Relaxed structures from a DFT study of interstitial Ru in GeO2 (P42/mnm)

They can include metastable forms and reference structures, such as a clean host or a free molecule. Learned potentials proposed many of the starting structures, and made any amorphous part.

A periodic cell (Ge32O64Ru, charge +1, net moment 1 μB), relaxed in HSE06:
97
Lattice="0 8.8233 -5.7402 8.8233 0 -5.7402 -8.8233 0 -5.7402" pbc="T T T"
O 0.644 7.898 -15.776
O -1.427 7.465 -14.341
Ge -0.157 8.806 -14.302
O 0.844 3.583 -12.945
O -0.866 5.278 -12.944
Ge -2.222 6.582 -12.909
Ge 2.198 6.621 -12.914
O -3.563 7.934 -12.928
O 0.809 7.926 -12.922
O 5.279 7.939 -12.911
O -1.358 3.073 -11.494
Ge -0.029 4.439 -11.526
O -3.052 5.715 -11.49
O 1.353 5.753 -11.489
O -1.357 7.447 -11.491
O 3.05 7.475 -11.487
O 7.417 7.469 -11.498
Ge -0.003 8.798 -11.479
O -5.813 7.566 -11.39
O -0.915 0.865 -10.051
Ge -2.229 2.206 -10.056
Ge 2.199 2.533 -10.094
O -3.561 3.533 -10.055
O 0.809 3.613 -10.059
O 5.253 3.551 -10.056
O -5.238 5.21 -10.059
O -0.854 5.264 -10.056
O 3.54 5.255 -10.055
Ge -2.182 6.57 -10.052
Ge 6.591 6.609 -10.056
O -3.488 7.881 -10.053
O 0.843 7.942 -10.053
O 5.244 7.963 -10.051
Ru 2.201 0.301 -10.005
Ge -6.572 6.416 -10.035
Ge 2.196 6.62 -10.049
O -3.063 1.351 -8.609
O -5.767 3.044 -8.624
O -1.35 3.073 -8.623
O 3.029 3.111 -8.589
Ge -4.394 4.374 -8.601
Ge -0.019 4.442 -8.591
Ge 4.417 4.438 -8.614
O -7.47 5.734 -8.614
O -3.047 5.717 -8.612
O 5.752 5.747 -8.623
O 1.353 5.761 -8.608
O -5.752 7.435 -8.641
O -1.347 7.442 -8.617
O 3.046 7.484 -8.607
Ge -0.011 8.806 -8.632
O 1.22 1.303 -8.488
O 3.588 0.839 -7.218
O -5.24 0.85 -7.154
Ge -6.651 2.172 -7.226
Ge -2.182 2.233 -7.196
Ge 2.189 2.164 -7.175
Ge 6.633 2.226 -7.178
O -3.551 3.543 -7.173
O 5.256 3.546 -7.202
O 0.845 3.556 -7.183
O -5.251 5.276 -7.195
O -0.849 5.277 -7.165
O 3.568 5.307 -7.16
Ge -2.208 6.591 -7.193
Ge 2.19 6.651 -7.177
O 0.815 7.949 -7.178
O -0.904 0.838 -7.144
O -7.667 1.398 -5.933
Ge -4.22 0.02 -5.764
Ge 8.689 0.016 -5.797
O -2.952 1.355 -5.779
O 5.755 1.355 -5.758
O 3.058 3.043 -5.765
O -5.779 3.115 -5.814
Ge -4.392 4.434 -5.758
Ge 4.424 4.373 -5.768
Ge 4.403 0.004 -5.747
O 1.353 1.326 -5.739
O -1.34 3.088 -5.747
Ge -0.003 4.397 -5.745
O -3.063 5.749 -5.747
O 1.371 5.751 -5.746
O -0.845 0.848 -4.319
O 3.559 0.858 -4.316
O -4.796 0.985 -4.311
Ge -2.176 2.227 -4.314
Ge 2.203 2.195 -4.326
O 0.867 3.565 -4.322
O -0.846 5.285 -4.318
Ge -4.231 0 -2.862
Ge 4.399 0.013 -2.877
O 1.346 1.331 -2.917
O -2.96 1.353 -2.854
O -1.343 3.087 -2.885
Ge -0.012 4.403 -2.891
O -0.927 0.823 -1.492

A periodic cell (Ge32O64Ru), relaxed in HSE06:
97
Lattice="0 8.8233 -5.7402 8.8233 0 -5.7402 -8.8233 0 -5.7402" pbc="T T T"
O 0.952 7.923 -15.605
O 1.355 5.771 -14.325
O -1.356 7.462 -14.347
Ge 0.022 8.821 -14.311
O 0.894 3.774 -12.995
O -0.888 5.284 -12.912
Ge -2.198 6.606 -12.912
Ge 2.229 6.622 -12.895
O -3.558 7.976 -12.902
O 0.867 7.956 -12.88
O 5.306 7.959 -12.889
O 0.972 1.893 -11.765
O -1.368 3.067 -11.49
O 3.089 3.112 -11.484
Ge 0.001 4.415 -11.49
O -3.066 5.747 -11.485
O 1.364 5.767 -11.469
O 5.758 5.753 -11.476
O 7.429 7.426 -11.468
O -1.346 7.459 -11.487
O 3.092 7.459 -11.466
Ge 0.005 8.812 -11.48
Ge 4.412 8.821 -11.46
O -5.744 7.402 -11.405
O 0.878 7.954 -10.077
O -0.928 0.834 -10.001
Ge -2.234 2.206 -10.031
Ge 2.139 2.217 -10.041
O -3.546 3.55 -10.045
O 0.84 3.586 -10.027
O 5.293 3.557 -10.034
O -5.248 5.225 -10.031
O -0.855 5.247 -10.05
O 3.58 5.266 -10.039
Ge -6.583 6.518 -9.976
Ge -2.168 6.575 -10.05
Ge 2.224 6.603 -10.046
Ge 6.565 6.606 -10.015
O -3.468 7.894 -10.026
O 5.261 7.981 -10.017
Ge -4.465 0.007 -8.575
O -3.112 1.367 -8.572
O 5.794 1.371 -8.598
O -1.346 3.05 -8.612
O 3.054 3.036 -8.616
O -5.725 3.069 -8.642
O 7.496 3.082 -8.6
Ge -4.375 4.405 -8.592
Ge 0.01 4.403 -8.602
Ge 4.394 4.386 -8.616
Ge 8.785 4.475 -8.636
O -3.05 5.724 -8.61
O 1.399 5.68 -8.649
O 5.738 5.759 -8.59
O -5.688 7.429 -8.577
O -1.35 7.428 -8.624
O 3.082 7.441 -8.597
Ge -4.345 8.786 -8.579
Ge 0.041 8.784 -8.646
O 1.291 1.381 -8.499
O 0.814 7.779 -7.356
O -0.873 0.83 -7.162
O 3.581 0.838 -7.16
Ge -2.173 2.217 -7.178
Ge 2.214 2.192 -7.159
Ge 6.602 2.233 -7.182
Ge -6.655 2.423 -7.228
O -3.528 3.553 -7.165
O 0.867 3.572 -7.161
O 5.253 3.55 -7.177
O 3.548 5.244 -7.165
O -5.252 5.256 -7.175
O -0.851 5.257 -7.175
Ge 2.171 6.541 -7.2
Ge -2.21 6.576 -7.195
O -5.362 0.834 -7.058
Ge 8.511 0.032 -5.807
Ge -4.201 0.013 -5.686
O 5.771 1.344 -5.732
O -2.978 1.366 -5.744
O 1.347 1.354 -5.729
O 3.069 3.047 -5.732
O -1.326 3.067 -5.732
Ge -4.399 4.402 -5.732
Ge 0.01 4.408 -5.739
Ge 4.42 4.399 -5.739
O 1.345 5.753 -5.716
Ru -6.942 0.235 -5.523
O -0.842 0.838 -4.306
O 3.545 0.849 -4.287
O -4.985 0.854 -4.27
Ge -2.169 2.222 -4.283
Ge 2.184 2.198 -4.312
O 0.86 3.587 -4.301
O -0.875 5.287 -4.317
O 1.347 1.386 -2.886
O -0.977 0.791 -1.538

A periodic cell (Ge32O64Ru, charge +4, net moment 2 μB), relaxed in DD-RSH-CAM:
97
Lattice="0 8.8233 -5.7402 8.8233 0 -5.7402 -8.8233 0 -5.7402" pbc="T T T"
O 0.859 8.081 -15.938
O -1.321 7.463 -14.381
O 1.309 5.765 -14.338
O 0.809 3.661 -12.913
O -0.872 5.286 -12.92
Ge -2.155 6.607 -12.91
Ge 2.198 6.637 -12.903
O 5.241 7.948 -12.92
O -3.497 7.967 -12.923
O 0.868 8.004 -12.939
O 1.283 1.608 -11.474
O -1.369 3.056 -11.474
O 3.06 3.116 -11.474
Ge -4.345 4.35 -11.474
Ge -0.071 4.477 -11.474
Ge 4.423 4.455 -11.474
O 5.731 5.75 -11.474
O -3.046 5.77 -11.474
O 1.327 5.8 -11.474
O -5.696 7.217 -11.474
O 7.347 7.385 -11.474
O -1.345 7.499 -11.474
O 3.05 7.474 -11.474
Ru -6.618 8.82 -11.474
Ge 4.388 8.808 -11.474
Ge 8.387 8.756 -11.474
O 5.281 3.566 -10.052
O -0.919 0.86 -10.026
Ge -2.261 2.219 -10.038
Ge 2.144 2.487 -9.987
O -3.544 3.541 -10.029
O 0.809 3.661 -10.035
O -5.225 5.165 -10.035
O -0.872 5.286 -10.028
O 3.549 5.263 -10.022
Ge -6.56 6.342 -9.99
Ge -2.155 6.607 -10.038
Ge 2.198 6.637 -10.045
Ge 6.558 6.564 -10.009
O 5.241 7.948 -10.028
O -3.496 7.967 -10.025
O 0.868 8.004 -10.009
O 1.372 1.395 -8.669
O -5.789 7.431 -8.668
Ge -0.002 0.042 -8.594
O -3.095 1.364 -8.567
O -5.724 3.062 -8.612
O -1.352 3.063 -8.629
O 3.099 3.062 -8.596
O 7.472 3.063 -8.579
Ge -4.361 4.396 -8.577
Ge -0.055 4.431 -8.577
Ge 4.463 4.396 -8.631
Ge 8.768 4.431 -8.631
O -3.065 5.763 -8.629
O 1.31 5.765 -8.61
O 5.759 5.763 -8.579
O -1.321 7.463 -8.567
Ge -4.415 8.784 -8.595
Ge 4.408 8.784 -8.613
O 3.034 7.431 -8.54
O 3.54 0.822 -7.199
O -0.834 0.879 -7.18
Ge 2.209 2.19 -7.164
Ge 6.562 2.219 -7.17
Ge -2.151 2.263 -7.199
Ge -6.678 2.486 -7.221
O 5.28 3.541 -7.179
O -3.542 3.566 -7.156
O 0.859 3.563 -7.186
O 3.598 5.165 -7.173
O -5.275 5.263 -7.186
O -0.874 5.26 -7.156
Ge 2.264 6.341 -7.218
Ge -2.265 6.564 -7.199
O -5.276 0.747 -7.009
O 0.858 8.082 -7.009
Ge 0.02 0.018 -5.734
Ge -3.981 0.069 -5.734
O 5.752 1.327 -5.734
O -2.94 1.44 -5.734
O 1.358 1.353 -5.734
O 3.08 3.026 -5.734
O -1.324 3.077 -5.734
Ge -0.016 4.372 -5.734
O 1.346 5.709 -5.734
O -5.275 0.746 -4.46
O 3.54 0.822 -4.269
O -0.834 0.879 -4.289
Ge 2.21 2.19 -4.304
Ge -2.151 2.263 -4.27
O 0.859 3.563 -4.282
O -0.874 5.26 -4.312
Ge -0.002 0.043 -2.874
O -3.095 1.363 -2.901
O 1.372 1.395 -2.8
O -0.919 0.86 -1.442

A periodic cell (Ge32O64Ru, charge +3, net moment 1 μB), relaxed in DD-RSH-CAM:
97
Lattice="0 8.8233 -5.7402 8.8233 0 -5.7402 -8.8233 0 -5.7402" pbc="T T T"
O 0.872 8.025 -15.896
O -1.327 7.461 -14.371
O 1.318 5.767 -14.341
Ge 4.396 8.798 -14.339
O 0.827 3.667 -12.92
O -0.874 5.282 -12.915
Ge -2.168 6.61 -12.908
Ge 2.205 6.632 -12.907
O -3.513 7.983 -12.919
O 0.867 7.997 -12.931
O 5.245 7.957 -12.92
O 1.254 1.657 -11.474
O -1.361 3.053 -11.474
O 3.084 3.13 -11.474
Ge -4.364 4.359 -11.474
Ge -0.052 4.468 -11.474
Ge 4.428 4.452 -11.474
O -3.055 5.773 -11.474
O 1.335 5.8 -11.474
O 5.735 5.76 -11.474
O -5.67 7.17 -11.474
O 7.369 7.4 -11.474
O -1.351 7.494 -11.474
O 3.056 7.472 -11.474
Ge 4.394 8.811 -11.474
Ge 8.464 8.752 -11.474
O -0.903 0.844 -10.03
Ge -2.248 2.217 -10.04
Ge 2.157 2.45 -10.008
O -3.542 3.544 -10.033
O 5.289 3.571 -10.046
O 0.827 3.666 -10.028
O -5.244 5.16 -10.028
O -0.874 5.282 -10.033
O 3.557 5.267 -10.023
Ge -6.573 6.377 -10.008
Ge -2.168 6.61 -10.04
Ge 2.205 6.632 -10.041
Ge 6.564 6.576 -10.01
O -3.514 7.983 -10.03
O 0.867 7.997 -10.017
O 5.246 7.957 -10.028
O 1.365 1.39 -8.658
O -5.781 7.437 -8.658
Ge 0.011 0.029 -8.598
O -3.089 1.365 -8.577
O 5.735 1.365 -8.631
O -5.734 3.059 -8.608
O -1.346 3.057 -8.629
O 3.089 3.06 -8.6
O 7.478 3.057 -8.579
Ge -4.371 4.394 -8.583
Ge -0.045 4.432 -8.584
Ge 4.452 4.394 -8.625
Ge 8.778 4.432 -8.625
O -3.07 5.769 -8.629
O 1.318 5.767 -8.608
O 5.753 5.769 -8.579
O 3.043 7.437 -8.55
O -1.327 7.461 -8.577
Ge 4.397 8.797 -8.61
O 3.54 0.83 -7.191
O -0.838 0.869 -7.18
Ge 2.202 2.194 -7.167
Ge 6.575 2.216 -7.168
Ge -2.157 2.25 -7.198
Ge -6.666 2.45 -7.2
O 5.281 3.544 -7.175
O -3.534 3.571 -7.162
O 0.85 3.559 -7.186
O 3.58 5.16 -7.18
O -5.267 5.267 -7.186
O -0.881 5.255 -7.162
Ge 2.25 6.377 -7.2
Ge -2.259 6.576 -7.198
O -5.288 0.801 -7.052
O 0.873 8.025 -7.052
Ru -6.62 0.002 -5.734
Ge 0.014 0.015 -5.734
Ge -4.057 0.075 -5.734
O 5.758 1.333 -5.734
O -2.961 1.426 -5.734
O 1.351 1.354 -5.734
O 3.072 3.026 -5.734
O -1.328 3.067 -5.734
Ge -0.02 4.375 -5.734
O 1.323 5.697 -5.734
O -5.289 0.802 -4.416
O 3.54 0.829 -4.277
O -0.838 0.869 -4.288
Ge 2.202 2.194 -4.301
Ge -2.157 2.25 -4.27
O 0.851 3.559 -4.282
O -0.881 5.255 -4.306
Ge 0.011 0.029 -2.869
O 1.365 1.39 -2.81
O -0.902 0.843 -1.438

A periodic cell (Ge32O64Ru, charge +2), relaxed in DD-RSH-CAM:
97
Lattice="0 8.8233 -5.7402 8.8233 0 -5.7402 -8.8233 0 -5.7402" pbc="T T T"
O 0.567 7.913 -15.794
O -1.445 7.46 -14.345
Ge -0.195 8.806 -14.327
O 0.842 3.546 -12.914
O -0.846 5.275 -12.948
Ge -2.218 6.581 -12.91
Ge 2.175 6.645 -12.919
O -3.56 7.939 -12.926
O 5.263 7.939 -12.921
O 0.81 7.962 -12.948
O 1.283 1.321 -11.494
O -1.368 3.084 -11.489
Ge -0.031 4.447 -11.52
Ge 4.421 4.445 -11.489
O -3.043 5.723 -11.492
O 1.345 5.768 -11.496
O -1.347 7.449 -11.501
O 3.039 7.482 -11.503
O 7.378 7.46 -11.503
Ge -0.001 8.809 -11.483
Ge 8.628 8.806 -11.521
O -5.824 7.547 -11.382
Ru 2.206 0.153 -10.054
O -0.94 0.885 -10.054
Ge -2.243 2.217 -10.054
Ge 2.157 2.513 -10.053
O -3.565 3.537 -10.054
O 0.79 3.615 -10.054
O 5.255 3.56 -10.054
O -5.209 5.199 -10.054
O -0.849 5.269 -10.054
O 3.536 5.256 -10.054
Ge -6.546 6.355 -10.054
Ge -2.172 6.58 -10.054
Ge 2.19 6.625 -10.054
Ge 6.577 6.594 -10.054
O -3.467 7.899 -10.054
O 0.849 7.96 -10.054
O 5.233 7.965 -10.054
O -5.824 7.547 -8.726
O 1.283 1.322 -8.613
O -3.068 1.363 -8.602
O -5.763 3.043 -8.609
O -1.368 3.084 -8.619
O 3.035 3.078 -8.599
Ge -4.386 4.368 -8.593
Ge -0.031 4.447 -8.588
Ge 4.421 4.445 -8.619
O -7.452 5.743 -8.615
O -3.043 5.723 -8.616
O 1.346 5.768 -8.612
O 5.75 5.75 -8.619
O -1.347 7.449 -8.607
O 3.039 7.482 -8.605
Ge -0.001 8.809 -8.625
O 3.592 0.842 -7.227
O -0.875 0.864 -7.162
Ge -6.619 2.169 -7.196
Ge -2.185 2.242 -7.197
Ge 2.205 2.169 -7.172
Ge 6.638 2.242 -7.17
O -3.571 3.55 -7.158
O 0.842 3.546 -7.193
O 5.253 3.55 -7.209
O -5.258 5.294 -7.207
O -0.846 5.275 -7.16
O 3.566 5.294 -7.161
Ge -2.219 6.581 -7.198
Ge 2.175 6.645 -7.189
O 0.81 7.962 -7.16
O -5.231 0.842 -7.141
Ge -4.184 0.033 -5.763
Ge 4.399 0.009 -5.75
O 1.363 1.333 -5.751
O -2.941 1.368 -5.77
O 5.755 1.363 -5.766
O 3.06 3.043 -5.758
O -5.788 3.078 -5.768
Ge 4.437 4.368 -5.775
O 1.372 5.743 -5.753
O -1.337 3.087 -5.748
Ge -0.005 4.389 -5.743
O -3.073 5.75 -5.748
O -0.829 0.856 -4.314
O 3.555 0.855 -4.314
O -4.838 0.952 -4.314
Ge -2.158 2.247 -4.314
Ge 2.212 2.195 -4.314
O 0.87 3.564 -4.314
O -0.84 5.276 -4.314
Ge -4.184 0.033 -2.864
Ge 4.399 0.009 -2.877
O 1.364 1.333 -2.876
O -2.941 1.368 -2.857
O -1.337 3.087 -2.88
Ge -0.005 4.389 -2.884
O -0.875 0.864 -1.465

A periodic cell (Ge32O64Ru), relaxed in DD-RSH-CAM:
97
Lattice="0 8.8233 -5.7402 8.8233 0 -5.7402 -8.8233 0 -5.7402" pbc="T T T"
O 0.965 7.932 -15.58
O 1.365 5.766 -14.325
O -1.363 7.458 -14.346
Ge 0.024 8.821 -14.306
O 0.881 3.767 -12.995
O -0.885 5.284 -12.914
Ge -2.196 6.604 -12.911
Ge 2.23 6.62 -12.895
O -3.56 7.975 -12.9
O 0.865 7.958 -12.877
O 5.302 7.959 -12.892
O 1.003 1.89 -11.756
O -1.369 3.062 -11.493
O 3.089 3.112 -11.484
Ge -0.005 4.418 -11.493
O -3.06 5.744 -11.486
O 1.369 5.766 -11.471
O 7.424 7.427 -11.471
O -1.348 7.454 -11.488
O 3.088 7.455 -11.465
Ge 0.006 8.809 -11.479
Ge 4.412 8.82 -11.461
O -5.769 7.403 -11.403
O -0.855 5.247 -10.052
Ge -2.17 6.577 -10.051
O 0.874 7.955 -10.08
O -0.927 0.831 -10.001
Ge -2.235 2.206 -10.031
Ge 2.128 2.249 -10.034
O -3.551 3.549 -10.046
O 0.829 3.591 -10.028
O 5.288 3.558 -10.032
O -5.246 5.225 -10.033
O 3.583 5.262 -10.037
Ge -6.584 6.519 -9.975
Ge 2.224 6.601 -10.047
Ge 6.566 6.606 -10.017
O -3.466 7.891 -10.031
O 5.258 7.98 -10.02
Ge 0.041 8.783 -8.65
Ge -4.461 0.003 -8.575
O -3.103 1.367 -8.572
O -1.352 3.049 -8.612
O 3.05 3.038 -8.613
O -5.733 3.072 -8.639
O 7.488 3.082 -8.603
Ge -4.375 4.407 -8.595
Ge 0.006 4.408 -8.602
Ge 4.396 4.391 -8.614
Ge 8.788 4.473 -8.635
O -3.048 5.724 -8.609
O 1.397 5.684 -8.649
O 5.743 5.762 -8.592
O -5.684 7.418 -8.572
O -1.356 7.423 -8.622
O 3.082 7.435 -8.6
Ge -4.344 8.781 -8.582
O 1.291 1.389 -8.496
O 0.824 7.791 -7.373
O -0.867 0.829 -7.16
O 3.586 0.834 -7.161
Ge -2.174 2.217 -7.178
Ge 2.21 2.191 -7.157
Ge 6.6 2.232 -7.186
Ge -6.656 2.428 -7.23
O -3.533 3.554 -7.167
O 0.858 3.576 -7.162
O 5.248 3.552 -7.178
O 3.55 5.243 -7.164
O -5.245 5.25 -7.173
O -0.852 5.256 -7.176
Ge 2.165 6.544 -7.202
Ge -2.212 6.574 -7.195
O -5.344 0.824 -7.062
Ge 8.5 0.03 -5.808
Ge -4.194 0.016 -5.688
O 5.776 1.346 -5.733
O -2.973 1.368 -5.743
O 1.353 1.355 -5.729
O 3.064 3.045 -5.733
O -1.331 3.067 -5.732
Ge -4.399 4.4 -5.731
Ge 0.008 4.41 -5.739
Ge 4.419 4.4 -5.739
O -3.062 5.753 -5.735
O 1.341 5.756 -5.719
Ru -6.946 0.245 -5.496
O -4.988 0.83 -4.276
O -0.836 0.835 -4.308
O 3.553 0.847 -4.286
Ge -2.169 2.223 -4.284
Ge 2.185 2.198 -4.314
O 0.853 3.589 -4.304
O -0.87 5.285 -4.313
O -3.025 1.371 -2.86
O 1.354 1.392 -2.891
O -0.964 0.796 -1.538

A periodic cell (Ge32O64Ru, charge +1, net moment 1 μB), relaxed in DD-RSH-CAM:
97
Lattice="0 8.8233 -5.7402 8.8233 0 -5.7402 -8.8233 0 -5.7402" pbc="T T T"
O 0.629 7.952 -15.782
O -1.427 7.462 -14.346
Ge -0.163 8.814 -14.306
O 0.841 3.586 -12.944
O -0.861 5.276 -12.946
Ge -2.216 6.582 -12.913
Ge 2.194 6.629 -12.922
O -3.557 7.936 -12.927
O 0.799 7.925 -12.92
O 5.282 7.939 -12.91
O -1.361 3.074 -11.499
Ge -0.03 4.442 -11.528
O -3.048 5.716 -11.495
O 1.355 5.756 -11.493
O -1.354 7.434 -11.494
O 3.049 7.471 -11.491
O 7.412 7.465 -11.496
Ge -0.006 8.792 -11.48
O -5.818 7.549 -11.394
O -0.926 0.882 -10.053
Ge -2.229 2.208 -10.056
Ge 2.218 2.572 -10.085
O -3.561 3.534 -10.054
O 0.802 3.617 -10.059
O 5.248 3.557 -10.055
O -5.225 5.198 -10.058
O 3.541 5.249 -10.054
O -0.854 5.258 -10.056
Ge -2.18 6.565 -10.053
Ge 2.195 6.62 -10.051
Ge 6.591 6.61 -10.055
O -3.471 7.875 -10.051
O 0.844 7.945 -10.053
O 5.242 7.968 -10.051
Ru 2.188 0.335 -10.014
Ge -6.544 6.414 -10.04
O -5.768 7.441 -8.652
O -3.065 1.36 -8.606
O -5.77 3.036 -8.622
O -1.356 3.073 -8.617
O 3.031 3.116 -8.572
Ge -4.39 4.369 -8.599
Ge -0.023 4.442 -8.59
Ge 4.42 4.445 -8.61
O -7.468 5.746 -8.624
O -3.042 5.717 -8.608
O 1.355 5.761 -8.61
O 5.753 5.755 -8.624
O -1.346 7.43 -8.615
O 3.046 7.477 -8.607
Ge -4.208 8.821 -8.598
Ge -0.012 8.799 -8.632
O 1.219 1.293 -8.46
O -5.235 0.84 -7.152
O 3.595 0.832 -7.217
Ge -6.655 2.163 -7.225
Ge -2.185 2.231 -7.193
Ge 2.185 2.158 -7.169
Ge 6.635 2.228 -7.18
O -3.553 3.547 -7.17
O 0.842 3.565 -7.182
O 5.257 3.551 -7.204
O -5.248 5.274 -7.201
O -0.847 5.274 -7.163
O 3.571 5.3 -7.156
Ge -2.203 6.587 -7.19
Ge 2.183 6.65 -7.176
O 0.804 7.943 -7.183
O -0.914 0.829 -7.14
O -7.66 1.368 -5.951
Ge -4.21 0.012 -5.761
Ge 8.675 0.019 -5.798
O -2.96 1.364 -5.772
O 5.755 1.364 -5.761
O 3.056 3.035 -5.763
O -5.779 3.118 -5.823
Ge -4.391 4.441 -5.76
Ge 4.429 4.369 -5.77
Ge 4.401 0.008 -5.746
O 1.353 1.328 -5.734
O -1.34 3.082 -5.745
Ge -0.001 4.398 -5.743
O -3.064 5.755 -5.745
O 1.372 5.759 -5.742
O -0.846 0.838 -4.318
O -4.796 0.942 -4.301
O 3.558 0.852 -4.315
Ge -2.172 2.233 -4.314
Ge 2.202 2.192 -4.324
O 0.863 3.568 -4.322
O -0.848 5.278 -4.318
Ge 4.398 0.013 -2.876
O 1.346 1.331 -2.919
O -2.96 1.363 -2.857
O -1.341 3.084 -2.887
Ge -0.006 4.405 -2.893
O -0.933 0.817 -1.495

A periodic cell (Ge32O64Ru, charge +2), relaxed in HSE06:
97
Lattice="0 8.8233 -5.7402 8.8233 0 -5.7402 -8.8233 0 -5.7402" pbc="T T T"
O 0.959 8.032 -15.885
O -1.306 7.458 -14.367
O 1.307 5.774 -14.336
O 0.849 3.646 -12.922
O -0.878 5.273 -12.906
Ge -2.173 6.608 -12.907
Ge 2.214 6.628 -12.907
O -3.525 7.99 -12.939
O 0.874 7.992 -12.916
O 5.26 7.972 -12.915
O 1.257 1.612 -11.472
O -1.331 3.039 -11.472
O 3.081 3.133 -11.472
Ge -4.375 4.371 -11.471
Ge -0.023 4.448 -11.473
Ge 4.42 4.447 -11.471
O -3.069 5.78 -11.472
O 1.338 5.795 -11.471
O 5.737 5.776 -11.472
O -5.636 7.044 -11.472
O 7.428 7.422 -11.472
O -1.357 7.494 -11.472
O 3.069 7.468 -11.472
Ge 4.403 8.817 -11.472
Ge 8.577 8.781 -11.47
O -0.882 0.832 -10.024
Ge -2.228 2.211 -10.04
Ge 2.188 2.39 -10
O -3.522 3.549 -10.038
O 0.848 3.647 -10.021
O 5.291 3.57 -10.041
O -5.262 5.148 -10.013
O -0.876 5.271 -10.037
O 3.557 5.269 -10.021
Ge -6.592 6.402 -10.018
Ge -2.173 6.608 -10.036
Ge 2.215 6.628 -10.036
Ge 6.579 6.597 -10.016
O -3.527 7.992 -10.005
O 0.875 7.99 -10.027
O 5.259 7.973 -10.028
Ge 0.03 0.026 -8.594
Ge 4.373 0.004 -8.583
O -3.084 1.364 -8.594
O 1.335 1.399 -8.62
O 5.739 1.364 -8.609
O -1.338 3.049 -8.623
O 7.486 3.049 -8.58
O -5.748 3.08 -8.628
O 3.074 3.08 -8.575
Ge -4.375 4.392 -8.59
Ge -0.038 4.424 -8.585
Ge 4.448 4.392 -8.616
Ge 8.785 4.424 -8.615
O -3.072 5.778 -8.624
O 1.307 5.773 -8.608
O 5.752 5.778 -8.58
O -5.768 7.439 -8.643
O 3.056 7.439 -8.56
O -1.307 7.459 -8.577
O 3.53 0.843 -7.162
O -5.31 0.935 -7.191
O -0.86 0.853 -7.173
Ge -2.176 2.23 -7.197
Ge 2.192 2.209 -7.156
Ge 6.596 2.211 -7.164
Ge -6.636 2.391 -7.204
O 5.3 3.55 -7.165
O -3.533 3.571 -7.162
O 0.842 3.559 -7.176
O 3.563 5.147 -7.19
O -0.903 5.247 -7.167
O -5.265 5.269 -7.183
Ge 2.232 6.402 -7.186
Ge -2.244 6.598 -7.187
O 0.957 8.033 -7.059
Ru -6.441 0.019 -5.732
Ge -4.102 0.017 -5.734
Ge 0.005 0.015 -5.73
O 5.767 1.336 -5.732
O -3.017 1.407 -5.731
O 1.33 1.363 -5.731
O -1.345 3.047 -5.732
O 3.071 3.036 -5.731
Ge -0.039 4.378 -5.733
O 1.276 5.693 -5.732
O 3.531 0.842 -4.3
O -5.308 0.934 -4.272
O -0.861 0.855 -4.29
Ge -2.176 2.231 -4.266
Ge 2.192 2.209 -4.306
O 0.841 3.561 -4.287
O -0.901 5.246 -4.297
Ge 0.031 0.026 -2.872
Ge 4.373 0.004 -2.878
O 1.335 1.398 -2.843
O -0.881 0.831 -1.439

A periodic cell (Ge32O64Ru, charge +2), relaxed in DD-RSH-CAM:
97
Lattice="0 8.8233 -5.7402 8.8233 0 -5.7402 -8.8233 0 -5.7402" pbc="T T T"
O 0.889 7.909 -15.795
O -1.341 7.46 -14.369
O 1.342 5.744 -14.34
O 0.839 3.675 -12.946
O -0.881 5.28 -12.924
Ge -2.183 6.613 -12.917
Ge 2.219 6.618 -12.919
O -3.534 7.989 -12.926
O 0.871 7.982 -12.927
O 5.261 7.965 -12.933
O 1.257 1.774 -11.489
O -1.353 3.045 -11.489
O 3.129 3.148 -11.489
Ge -0.04 4.46 -11.491
O -3.07 5.775 -11.489
O 1.35 5.79 -11.488
O -5.704 7.178 -11.489
O -1.357 7.49 -11.489
O 3.068 7.465 -11.489
Ru -6.76 8.808 -11.489
Ge 4.402 8.808 -11.49
Ge 8.517 8.772 -11.487
Ge -2.239 2.216 -10.051
O -3.543 3.545 -10.055
O 5.307 3.574 -10.051
O -0.88 5.278 -10.054
Ge -2.183 6.613 -10.061
Ge 2.219 6.618 -10.058
O -3.536 7.99 -10.052
O 0.872 7.981 -10.051
O -0.875 0.829 -10.037
Ge 2.172 2.433 -10.039
O 0.837 3.677 -10.033
O -5.256 5.173 -10.039
O 3.576 5.269 -10.042
Ge -6.6 6.423 -10.023
Ge 6.581 6.586 -10.024
O 5.26 7.966 -10.045
O 1.364 1.387 -8.663
Ge 0.036 -0.001 -8.609
O -3.089 1.359 -8.596
O -1.343 3.049 -8.644
O 7.48 3.049 -8.594
O -5.733 3.057 -8.62
O 3.089 3.057 -8.617
Ge -4.375 4.399 -8.606
Ge -0.035 4.433 -8.602
Ge 4.448 4.399 -8.635
Ge 8.789 4.433 -8.632
O 1.342 5.743 -8.638
O -3.068 5.772 -8.643
O 5.755 5.772 -8.594
O -5.758 7.427 -8.644
O 3.066 7.428 -8.593
O -1.341 7.46 -8.609
Ge -4.442 8.793 -8.616
Ge 4.381 8.793 -8.619
O 3.548 0.833 -7.199
O -0.837 0.854 -7.195
Ge -2.162 2.232 -7.211
Ge 2.198 2.192 -7.184
Ge 6.585 2.216 -7.187
Ge -6.651 2.433 -7.199
O 0.846 3.548 -7.201
O 5.279 3.546 -7.183
O -3.518 3.576 -7.186
O 3.568 5.172 -7.199
O -5.246 5.268 -7.196
O -0.879 5.252 -7.183
Ge 2.223 6.423 -7.215
Ge -2.242 6.587 -7.213
O 0.887 7.91 -7.183
O -5.344 0.794 -7.072
Ge -0.012 4.372 -5.75
Ge 0.012 0.008 -5.747
Ge -4.147 0.072 -5.75
O 1.351 1.35 -5.749
O 5.776 1.329 -5.749
O -2.992 1.408 -5.748
O 3.066 3.027 -5.749
O -1.332 3.053 -5.748
Ge -4.375 4.447 -5.747
Ge 4.435 4.371 -5.747
O 1.32 5.675 -5.749
O -3.067 5.768 -5.749
O -1.411 7.413 -5.749
O -5.342 0.793 -4.425
O 3.549 0.832 -4.298
O -0.839 0.855 -4.304
Ge -2.162 2.232 -4.286
Ge 2.197 2.192 -4.314
O 0.845 3.55 -4.297
O -0.878 5.251 -4.315
Ge 0.036 0 -2.892
O -3.09 1.358 -2.902
O 1.364 1.387 -2.835
O -0.874 0.827 -1.46
